Crystal record: MgCaZn3Te5 (Imm2)

This crystal was modelled from MgCdZn3O5 (Imm2; itself made from ZnO by substitution) by replacing Cd by Ca, then replacing O by Te.

How was it computed?
Structure relaxed by r2SCAN in our DFT code. Also run on that structure: the hybrid HSE06 (our DFT code). Relaxed separately: PBEsol (our DFT code).

Computing times, on virtual CPUs of a shared Intel Xeon server
Method | k-points | One run
r2SCAN (our DFT code) | 5×5×5 | 1.9 min on 2 CPUs
PBEsol (our DFT code) | 5×5×5 | 1.8 min on 2 CPUs
r2SCAN+D3(BJ) (our DFT code) | 5×5×5 | 88 s on 1 CPU
DD-r2SCANH (VASP) | 3×3×3 | not given
HSE06 (our DFT code) | 4×4×4 | 96 s on 4 CPUs
One run is the wall time to compute the 10-atom cell from scratch, at fixed geometry with those k-points, plus any analysis of its bands, orbitals and charges, which differs between methods. One run of DD-r2SCANH (VASP) leaves out the run for its permittivity. Semilocal runs correct the energies, forces and stresses of HSE06 (our DFT code) for a coarse k-mesh, and a single run's time leaves them out.

Spin-orbit coupling is left out of the properties listed below, though the crystal holds Te. The HSE06 k-mesh is coarse, which can put its gap about 0.05 eV off.

What does the calculation predict?
Band gap (eV): r2SCAN gives 1.90, HSE06 gives 2.31, PBEsol gives 1.36
Formation energy (eV/atom): r2SCAN gives −0.842, PBEsol gives −0.640
Volume per atom (Å³): r2SCAN gives 32.32, PBEsol gives 31.56
Harmonic-mean electron mass (m_e): r2SCAN gives 0.170, HSE06 gives 0.164
Harmonic-mean hole mass (m_e): r2SCAN gives 0.75, HSE06 gives 0.70

In r2SCAN the gap is nearly direct; the valence edge is mainly Te p; the conduction edge is mainly Zn s and Te s.

What is known of its stability?
At 0 K, r2SCAN finds a vibration that is very soft or unstable.

Where are the atoms?
The crystal is orthorhombic (Imm2). Its primitive cell in POSCAR format:
MgCaZn3Te5
1.0
0 -4.4535 0
-4.4473 0 0
2.2236 -2.2268 -16.3158
Te Mg Zn Ca
5 1 3 1
Direct
0.9617 0.5383 0.0767
0.3592 0.1408 0.2815
0.7338 0.7662 0.5325
0.1429 0.3571 0.7142
0.5524 0.9476 0.8952
0.4104 0.5896 0.1792
0.0071 0.9929 0.9858
0.1882 0.8118 0.6236
0.5977 0.4023 0.8046
0.7967 0.2033 0.4067